Relaxed structures: YZnGa3

The outermost plane of Ga on both faces of a (100) film of YZnGa3 was replaced by Al, In or Sn. The film has 20 atoms in its cell. They relaxed, at the in-plane lattice that an earlier step gave it.

A (100) film of YZnGa3, about 8 Å thick, relaxed in PBEsol:
20
Lattice="10.4764 0 0 0 4.1573 0 0 0 19.2356" pbc="T T F"
Ga 2.824 0 6.257
Ga 7.676 0 6.314
Zn 1.224 2.079 6.319
Ga 9.208 2.079 6.266
Y 5.29 2.079 6.721
Ga 2.565 2.079 8.42
Y 10.4 0 8.502
Ga 7.916 2.079 8.498
Ga 4.096 0 8.599
Zn 6.511 0 8.672
Zn 1.272 2.079 10.563
Ga 9.334 2.079 10.637
Ga 2.678 0 10.737
Y 5.162 2.079 10.734
Ga 7.803 0 10.816
Y 0.052 0 12.515
Zn 6.462 0 12.916
Ga 2.438 2.079 12.922
Ga 3.97 0 12.97
Ga 8.063 2.079 12.979

A (100) film of YZnGa3, about 8 Å thick, relaxed in r2SCAN:
20
Lattice="10.4764 0 0 0 4.1573 0 0 0 19.2356" pbc="T T F"
Ga 2.824 0 6.244
Ga 9.21 2.079 6.238
Ga 7.692 0 6.297
Zn 1.227 2.079 6.283
Y 5.282 2.079 6.676
Ga 2.555 2.079 8.404
Y 10.404 0 8.481
Ga 7.923 2.079 8.478
Ga 4.085 0 8.596
Zn 6.509 0 8.665
Zn 1.271 2.079 10.571
Ga 9.323 2.079 10.64
Ga 2.684 0 10.757
Ga 7.793 0 10.831
Y 5.166 2.079 10.755
Y 0.044 0 12.56
Ga 2.454 2.079 12.939
Ga 3.972 0 12.998
Zn 6.465 0 12.953
Ga 8.062 2.079 12.991

A (100) film of YZnGa3, about 8 Å thick, with Al for the outermost Ga, relaxed in PBEsol:
20
Lattice="10.4764 0 0 0 4.1573 0 0 0 19.7231" pbc="T T F"
Al 9.267 2.079 6.415
Zn 1.271 2.079 6.548
Al 2.804 0 6.583
Al 7.654 0 6.607
Y 5.224 2.079 6.982
Ga 7.931 2.079 8.649
Y 10.412 0 8.716
Ga 2.561 2.079 8.678
Ga 4.088 0 8.907
Zn 6.498 0 8.921
Zn 1.26 2.079 10.802
Ga 9.327 2.079 10.817
Ga 7.799 0 11.045
Y 5.174 2.079 11.007
Ga 2.693 0 11.074
Y 10.462 0 12.741
Al 2.416 2.079 13.116
Al 8.043 2.079 13.14
Zn 6.509 0 13.175
Al 4.029 0 13.308

A (100) film of YZnGa3, about 8 Å thick, with Al for the outermost Ga, relaxed in r2SCAN:
20
Lattice="10.4764 0 0 0 4.1573 0 0 0 19.7231" pbc="T T F"
Al 9.261 2.079 6.373
Zn 1.263 2.079 6.51
Al 2.8 0 6.579
Al 7.67 0 6.606
Y 5.226 2.079 6.938
Ga 7.943 2.079 8.622
Y 10.414 0 8.694
Ga 2.551 2.079 8.65
Ga 4.079 0 8.906
Zn 6.501 0 8.922
Zn 1.263 2.079 10.801
Ga 9.318 2.079 10.817
Y 5.176 2.079 11.03
Ga 2.705 0 11.101
Ga 7.789 0 11.073
Y 10.464 0 12.785
Al 2.432 2.079 13.117
Al 8.038 2.079 13.144
Zn 6.501 0 13.213
Al 4.023 0 13.35

A (100) film of YZnGa3, about 8 Å thick, with In for the outermost Ga, relaxed in PBEsol:
20
Lattice="10.4764 0 0 0 4.1573 0 0 0 19.7231" pbc="T T F"
In 7.421 0 6.226
In 9.339 2.079 6.235
In 2.884 0 6.288
Zn 1.351 2.079 6.683
Y 5.163 2.079 7.016
Ga 7.895 2.079 8.645
Y 0.01 0 8.754
Zn 6.49 0 8.849
Ga 2.601 2.079 8.81
Ga 4.082 0 8.921
Ga 9.32 2.079 10.802
Ga 7.839 0 10.913
Zn 1.251 2.079 10.874
Y 5.248 2.079 10.969
Ga 2.656 0 11.078
Y 10.402 0 12.707
Zn 6.589 0 13.04
In 8.122 2.079 13.436
In 4.101 0 13.488
In 2.183 2.079 13.497

A (100) film of YZnGa3, about 8 Å thick, with In for the outermost Ga, relaxed in r2SCAN:
20
Lattice="10.4764 0 0 0 4.1573 0 0 0 19.7231" pbc="T T F"
In 2.869 0 6.24
In 7.429 0 6.171
In 9.342 2.079 6.193
Zn 1.353 2.079 6.662
Y 5.163 2.079 6.968
Ga 7.904 2.079 8.629
Y 0.006 0 8.737
Zn 6.497 0 8.833
Ga 2.594 2.079 8.802
Ga 4.076 0 8.908
Ga 9.314 2.079 10.815
Ga 7.833 0 10.921
Zn 1.259 2.079 10.89
Y 5.244 2.079 10.986
Ga 2.666 0 11.094
Y 10.402 0 12.755
Zn 6.591 0 13.061
In 4.103 0 13.53
In 8.107 2.079 13.484
In 2.191 2.079 13.552

A (100) film of YZnGa3, about 8 Å thick, with Sn for the outermost Ga, relaxed in PBEsol:
20
Lattice="10.4764 0 0 0 4.1573 0 0 0 19.7231" pbc="T T F"
Sn 7.394 0 5.899
Sn 2.867 0 6.244
Sn 9.301 2.079 6.408
Zn 1.386 2.079 6.812
Y 5.127 2.079 6.971
Zn 6.494 0 8.619
Ga 7.883 2.079 8.733
Ga 4.086 0 8.837
Y 0.104 0 8.884
Ga 2.592 2.079 8.984
Ga 7.83 0 10.739
Y 5.342 2.079 10.839
Ga 9.324 2.079 10.886
Ga 2.645 0 10.99
Zn 1.255 2.079 11.104
Y 10.365 0 12.752
Zn 6.624 0 12.911
Sn 4.063 0 13.316
Sn 8.105 2.079 13.479
Sn 2.156 2.079 13.824

A (100) film of YZnGa3, about 8 Å thick, with Sn for the outermost Ga, relaxed in r2SCAN:
20
Lattice="10.4764 0 0 0 4.1573 0 0 0 19.7231" pbc="T T F"
Sn 7.424 0 5.759
Sn 2.849 0 6.145
Sn 9.271 2.079 6.44
Zn 1.381 2.079 6.777
Y 5.136 2.079 6.869
Zn 6.517 0 8.536
Ga 4.081 0 8.756
Ga 7.901 2.079 8.784
Y 0.107 0 8.913
Ga 2.567 2.079 8.98
Ga 7.806 0 10.743
Y 5.345 2.079 10.81
Ga 2.662 0 10.939
Ga 9.319 2.079 10.967
Zn 1.279 2.079 11.187
Zn 6.62 0 12.946
Y 10.375 0 12.854
Sn 4.033 0 13.283
Sn 8.087 2.079 13.578
Sn 2.186 2.079 13.964
